Crystal record: SrCaAs2P4 (P1)

SrCaAs2P4 was modelled from BaP3 (C2/m) by replacing 33.3% of the P by As in an ordered pattern, then replacing Ba by Ca, then replacing 50% of the Ca by Sr in an ordered pattern.

We optimised the atoms and lattice with plane-wave HSE06 in VASP. We then ran RPA@r2SCAN (VASP) on the result. For comparison we relaxed it with r2SCAN (VASP).

Computing times, on virtual CPUs of a shared AMD EPYC server
Method | k-points | One run
HSE06 (VASP) | 2×2×3 | not given
r2SCAN (VASP) | 4×4×6 | not given
OFR2 (VASP) | 4×4×6 | not given
r2SCAN+D3(BJ) (GPAW) | 4×4×6 | 5.8 min on 2 CPUs
SOGGA11-X (VASP) | 2×2×3 | not given
RPA@r2SCAN (VASP) | n/a | not given
One run is the wall time to compute the 8-atom cell from scratch, at fixed geometry with those k-points, plus any analysis of its bands, orbitals and charges, which differs between methods. Semilocal runs correct the energies, forces and stresses of HSE06 (VASP) for a coarse k-mesh, and a single run's time leaves them out. The RPA's time for a cell covers about twenty starts of its program, on the primitive cell and several k-meshes, which count as one run.

The formation energy's elemental references include orthorhombic P. The RPA's numerical error is about 5 meV per atom in a crystal with a clear gap and 15 in one without, or at times three times that, so it doesn't resolve smaller differences. The HSE06 k-mesh is coarse, which can put its gap about 0.1 eV off.

Band gap (eV): HSE06 gives 1.09, r2SCAN gives 0.71
Formation energy (eV/atom): HSE06 gives −0.655, r2SCAN gives −0.704, RPA@r2SCAN gives −0.670
Volume per atom (Å³): HSE06 gives 22.53, r2SCAN gives 22.72
Bulk modulus (GPa): HSE06 gives 49, r2SCAN gives 50

In HSE06 the gap is indirect. SOGGA11-X typically makes a semiconductor's gap 1.6 eV too wide. The hybrid SOGGA11-X in the program VASP disagrees on the band gap, giving 2.71 eV. PBEsol in the program GPAW disagrees on the band gap, giving 0.23 eV.

At 0 K, PBEsol in the program GPAW finds no imaginary vibration at the zone centre. Its HSE06 energy of mixing from CaAsP2 and SrAsP2 in the P-1 structure is +7 meV/atom. In RPA@r2SCAN (VASP), at the HSE06 geometry, this crystal's energy of mixing from CaAsP2 and SrAsP2 in the P-1 structure is 4.9 meV/atom.

The crystal is triclinic (P1). Its primitive cell in extended XYZ format, in Å:
8
Lattice="5.6385 -3.6697 -0.0395 5.8019 3.9159 -0.0207 -1.8002 -0.0291 4.165" pbc="T T T"
P 2.812 0.084 4.123
P 6.814 0.143 0.013
P 5.56 -1.63 3.025
P 4.134 1.915 1.072
As 4.185 -1.819 1.161
As 5.489 2 2.95
Sr 1.478 0.108 1.302
Ca 8.089 0.068 2.772